Monoclinic Sr2Cr3MnO8 from first principles

The starting structure is that of Sr2FeAl3O8 (P21), with Al replaced by Cr, and Fe replaced by Mn.

VASP relaxed the atoms and the lattice in PBE+U, with PBE PAW potentials (O, Cr_pv, Mn_pv, Sr_sv), a 520 eV cutoff, Gaussian smearing of 0.05 eV, U = 3.7 eV on Cr d, U = 3.9 eV on Mn d and 4×3×3 k-points along the computed cell's own vectors. r2SCAN was run once at that geometry, with no U, from the same starting spins. Its potential for Cr has the 3p shell in the core. The spins are collinear and spin–orbit coupling is left out, so no moment has an orbital part. An atom's moment is the part within a sphere round it, so the atoms' moments needn't add up to the cell's. In a test, such moments on V to Ni lay typically 0.2 to 0.4 μB from measured ordered moments. In a test, a search of spin orders like the one below ended with antiparallel spins for three in four known antiferromagnets, and with parallel ones for seven in eight ferromagnets.

Computing times, on virtual CPUs of a shared Intel Xeon server
Method | k-points | Work | Runs | Total CPU time
PBE+U (VASP) | 4×3×3 | 1 cell of 28 atoms, relaxed | 16 | 14 h
r2SCAN (VASP) | 4×3×3 | 1 cell of 28 atoms, fixed geometry | 1 | 2 h
A total includes any relaxation, mostly from another method's geometry, and further runs for band edges, spin states, other properties or references, whose cells and meshes can differ.

The atoms moved far, or the cell changed much in shape, as it relaxed. So its bonds may not be those of the starting structure. The PBE+U formation energy is against the pure elements, each relaxed by the same method but with no U on Cr or Mn. It includes the fitted corrections of Wang et al. (2021) that the Materials Project uses: −0.687 eV for each O, −1.999 eV for each Cr and −1.668 eV for each Mn. In a test on known compounds, such values lay typically 0.05 eV per atom from measured enthalpies, and over 0.18 in one case of ten. It doesn't show whether the crystal is stable against other compounds.

The crystal is monoclinic, P21 (No. 4), with a = 5.407 Å, b = 9.759 Å, c = 7.615 Å, β = 95.0°. These and the sites are of the conventional cell, and the computed one has 28 atoms.

Element | Site | Position | Spin moment in PBE+U (μB) | Spin moment in r2SCAN (μB)
O | 2a | 0.3636, 0.8043, 0.2764 | −0.05 | −0.01
O | 2a | 0.1360, 0.1521, 0.7432 | −0.01 | 0.04
O | 2a | 0.2730, 0.5006, 0.3776 | −0.07 | −0.04
O | 2a | 0.5167, 0.3525, 0.1148 | −0.03 | 0.02
O | 2a | 0.0186, 0.2766, 0.0792 | −0.02 | 0.02
O | 2a | 0.4156, 0.1371, 0.2852 | −0.02 | 0.01
O | 2a | 0.0682, 0.7507, 0.5763 | −0.07 | −0.04
O | 2a | 0.8670, 0.0062, 0.2102 | 0.02 | 0.07
Cr | 2a | 0.2552, 0.3148, 0.2718 | 2.94 | 2.84
Cr | 2a | 0.7370, 0.1937, 0.2038 | 2.96 | 2.90
Cr | 2a | 0.1761, 0.6780, 0.3641 | 2.24 | 2.16
Mn | 2a | 0.3020, 0.3274, 0.8567 | 4.54 | 4.41
Sr | 2a | 0.2292, 0.9955, 0.4891 | 0.01 | 0.01
Sr | 2a | 0.1883, 0.0093, 0.0161 | 0.01 | 0.01

Property | Method and value
Net spin moment of the 28-atom cell | PBE+U gives 26.00 μB, r2SCAN gives 26.01 μB
Formation energy | PBE+U gives −2.367 eV/atom
Volume | PBE+U gives 14.30 Å³ per atom

In PBE+U the state given has parallel spins, and a gap at the computed k-points. Its spins started with sizes of 4 μB on Cr and 5 μB on Mn. The crystal was first relaxed from a start with parallel spins, and two other patterns of signs were then tried at that geometry. The first state is the one given. The nearest other had antiparallel spins that don't cancel, with a net moment of 6.00 μB for this cell, and lay 30 meV per atom of Cr or Mn above it. An order that wasn't tried may lie lower. The relaxation kept the symmetry of the atoms and their starting spins. Any distortions of under 0.02 Å were then averaged out.